Relaxed structures: UCuSb2

Films of UCuSb2 with (100) faces were cut to different thicknesses. Each has the bulk's composition, and bare surfaces. The in-plane lattice was held at the bulk's, and all atoms relaxed.

UCuSb2 (P4/nmm), spin-polarized, relaxed in PBEsol:
{"group": "P4/nmm", "origin": 2, "cell": {"a": 4.294, "c": 9.299}, "sites": [["Cu", "2a", 0.25, 0.75, 0], ["Sb", "2b", 0.25, 0.75, 0.5], ["Sb", "2c", 0.25, 0.25, 0.1684], ["U", "2c", 0.25, 0.25, 0.7558]]}

The (100) surface of UCuSb2 (P4/nmm), 4.3 Å film, spin-polarized, relaxed in PBEsol:
8
Lattice="4.2942 0 0 0 9.2991 0 0 0 15.1471" pbc="T T F"
Sb 2.147 8.966 6.071
Sb 0 3.726 6.328
Cu 0 1.047 6.501
U 0 6.86 7.149
U 2.147 2.439 7.999
Cu 2.147 8.252 8.647
Sb 2.147 5.573 8.819
Sb 0 0.333 9.076

The (100) surface of UCuSb2 (P4/nmm), 6.4 Å film, spin-polarized, relaxed in PBEsol:
12
Lattice="4.2942 0 0 0 9.2991 0 0 0 17.2943" pbc="T T F"
Sb 2.147 7.971 6.392
Sb 0 4.514 6.454
U 2.147 2.142 6.621
Cu 0 0.019 6.731
Sb 0 1.752 8.647
Sb 2.147 4.586 8.647
U 0 6.958 8.647
Cu 2.147 9.263 8.647
Cu 0 0.019 10.563
U 2.147 2.142 10.673
Sb 0 4.514 10.841
Sb 2.147 7.971 10.903

The (100) surface of UCuSb2 (P4/nmm), 8.6 Å film, spin-polarized, relaxed in PBEsol:
16
Lattice="4.2942 0 0 0 9.2991 0 0 0 19.4414" pbc="T T F"
Sb 0 4.49 6.36
Sb 2.147 8.124 6.39
U 2.147 2.197 6.726
Cu 0 0.134 6.799
U 0 6.953 8.469
Sb 2.147 4.621 8.624
Cu 2.147 0.048 8.758
Sb 0 1.741 8.836
Sb 2.147 7.558 10.606
Cu 0 9.251 10.683
Sb 0 4.678 10.817
U 2.147 2.346 10.972
Cu 2.147 9.165 12.642
U 0 7.102 12.715
Sb 0 1.175 13.051
Sb 2.147 4.809 13.081
